Relaxed structures: AgGaO2

In AgGaO2, every Ga atom was replaced by Al, Sc or In. Each began in the structure of AgGaO2, and the atoms and the lattice relaxed within its symmetry.

AgGaO2 (P4/mmm), unstable to distortion according to a learned potential, relaxed in r2SCAN+D3(BJ) (our DFT code):
{"group": "P4/mmm", "cell": {"a": 3.75, "c": 3.579}, "sites": [["Ag", "1d", 0.5, 0.5, 0.5], ["Ga", "1a", 0, 0, 0], ["O", "2f", 0, 0.5, 0]]}

AgGaO2 (P4/mmm), unstable to distortion according to a learned potential, relaxed in LDA (CP2K):
{"group": "P4/mmm", "cell": {"a": 3.758, "c": 3.46}, "sites": [["Ag", "1d", 0.5, 0.5, 0.5], ["Ga", "1a", 0, 0, 0], ["O", "2f", 0, 0.5, 0]]}

AgAlO2 (P4/mmm), unstable to distortion according to a learned potential, relaxed in r2SCAN+D3(BJ) (our DFT code):
{"group": "P4/mmm", "cell": {"a": 3.607, "c": 3.679}, "sites": [["Ag", "1d", 0.5, 0.5, 0.5], ["Al", "1a", 0, 0, 0], ["O", "2f", 0, 0.5, 0]]}

AgAlO2 (P4/mmm), unstable to distortion according to a learned potential, relaxed in LDA (CP2K):
{"group": "P4/mmm", "cell": {"a": 3.586, "c": 3.609}, "sites": [["Ag", "1d", 0.5, 0.5, 0.5], ["Al", "1a", 0, 0, 0], ["O", "2f", 0, 0.5, 0]]}

AgScO2 (P4/mmm), unstable to distortion according to a learned potential, relaxed in PBE+D3(BJ) (our DFT code):
{"group": "P4/mmm", "cell": {"a": 4.029, "c": 3.45}, "sites": [["Ag", "1d", 0.5, 0.5, 0.5], ["O", "2f", 0, 0.5, 0], ["Sc", "1a", 0, 0, 0]]}

AgScO2 (P4/mmm), unstable to distortion according to a learned potential, relaxed in LDA (CP2K):
{"group": "P4/mmm", "cell": {"a": 3.98, "c": 3.312}, "sites": [["Ag", "1d", 0.5, 0.5, 0.5], ["O", "2f", 0, 0.5, 0], ["Sc", "1a", 0, 0, 0]]}

AgInO2 (P4/mmm), unstable to distortion according to a learned potential, relaxed in r2SCAN+D3(BJ) (our DFT code):
{"group": "P4/mmm", "cell": {"a": 4.109, "c": 3.389}, "sites": [["Ag", "1d", 0.5, 0.5, 0.5], ["In", "1a", 0, 0, 0], ["O", "2f", 0, 0.5, 0]]}

AgInO2 (P4/mmm), unstable to distortion according to a learned potential, relaxed in PBE+D3(BJ) (our DFT code):
{"group": "P4/mmm", "cell": {"a": 4.15, "c": 3.398}, "sites": [["Ag", "1d", 0.5, 0.5, 0.5], ["In", "1a", 0, 0, 0], ["O", "2f", 0, 0.5, 0]]}

AgInO2 (P4/mmm), unstable to distortion according to a learned potential, relaxed in LDA (CP2K):
{"group": "P4/mmm", "cell": {"a": 4.109, "c": 3.274}, "sites": [["Ag", "1d", 0.5, 0.5, 0.5], ["In", "1a", 0, 0, 0], ["O", "2f", 0, 0.5, 0]]}

AgAlO2 (P4/mmm), held on the lattice of AgGaO2, relaxed in r2SCAN+D3(BJ) (our DFT code):
{"group": "P4/mmm", "cell": {"a": 3.75, "c": 3.579}, "sites": [["Ag", "1d", 0.5, 0.5, 0.5], ["Al", "1a", 0, 0, 0], ["O", "2f", 0, 0.5, 0]]}

AgAlO2 (P4/mmm), held on the lattice of AgGaO2, relaxed in PBE+D3(BJ) (our DFT code):
{"group": "P4/mmm", "cell": {"a": 3.796, "c": 3.581}, "sites": [["Ag", "1d", 0.5, 0.5, 0.5], ["Al", "1a", 0, 0, 0], ["O", "2f", 0, 0.5, 0]]}

AgAlO2 (P4/mmm), held on the lattice of AgGaO2, relaxed in LDA (CP2K):
{"group": "P4/mmm", "cell": {"a": 3.758, "c": 3.46}, "sites": [["Ag", "1d", 0.5, 0.5, 0.5], ["Al", "1a", 0, 0, 0], ["O", "2f", 0, 0.5, 0]]}
